Pt3CoSi2 (Cm)

Pt3CoSi2 was modelled from Pt3NiSi2 (Cm; itself made from Pt2Si by substitution) by replacing Ni by Co.

Method
Structure relaxed by r2SCAN in our DFT code. Also run on that structure: RPA@r2SCAN (VASP). Relaxed separately: PBEsol (our DFT code).

Computing times, on virtual CPUs of a shared AMD EPYC server
Method | k-points | One run
r2SCAN (our DFT code) | 11×11×6 | 3.4 min on 1 CPU
PBEsol (our DFT code) | 11×11×6 | 86 s on 1 CPU
SCAN (VASP) | 11×11×6 | not given
r2SCAN-L (VASP) | 11×11×6 | not given
HSE06 (our DFT code) | 9×9×5 | 83 s on 4 CPUs
RPA@r2SCAN (VASP) | n/a | not given
One run is the wall time to compute the 6-atom cell from scratch, at fixed geometry with those k-points, plus any analysis of its bands, orbitals and charges, which differs between methods. The RPA's time for a cell covers about twenty starts of its program, on the primitive cell and several k-meshes, which count as one run.

To within 0.02 Å, the relaxed crystal has the higher symmetry R3m. In a test of crystals so near a higher symmetry, about one in twenty had stopped over 1 meV per atom short of its minimum. The properties listed below are for a state with no moment on Co. The RPA's numerical error is about 5 meV per atom in a crystal with a clear gap and 15 in one without, or at times three times that, so it doesn't resolve smaller differences. Its formation energies count from magnetic elements whose own energies can be 0.1 to 0.2 eV per atom off. The density of states is a broadened average over interpolated bands, and can be 20% or more from the value at the Fermi level itself.

Structure
The crystal is monoclinic (Cm). Its primitive cell in JSON:
{"lattice_angstrom": [[1.23, -1.9681, 3.1784], [1.23, 1.9681, 3.1784], [-6.8664, 0.0, 0.2214]], "species": ["Si", "Si", "Co", "Pt", "Pt", "Pt"], "fractional": [[0.0026, 0.0026, 0.0079], [0.4962, 0.4962, 0.4885], [0.3752, 0.3752, 0.1258], [0.1226, 0.1226, 0.3678], [0.6278, 0.6278, 0.8836], [0.8755, 0.8755, 0.6265]]}

Properties
Formation energy (eV/atom): r2SCAN gives −0.651, PBEsol gives −0.674, RPA@r2SCAN gives −0.556
Volume per atom (Å³): r2SCAN gives 14.50, PBEsol gives 14.37
Bulk modulus (GPa): PBEsol gives 228
Density of states at E_F (states/eV per atom): r2SCAN gives 0.23, PBEsol gives 0.23
Shear modulus (GPa): PBEsol gives 84

It has no band gap in r2SCAN, and the states at the Fermi level are mainly Co d and Pt d. It has none in HSE06 either.

Stability
At 0 K, r2SCAN finds no imaginary vibration at the zone centre.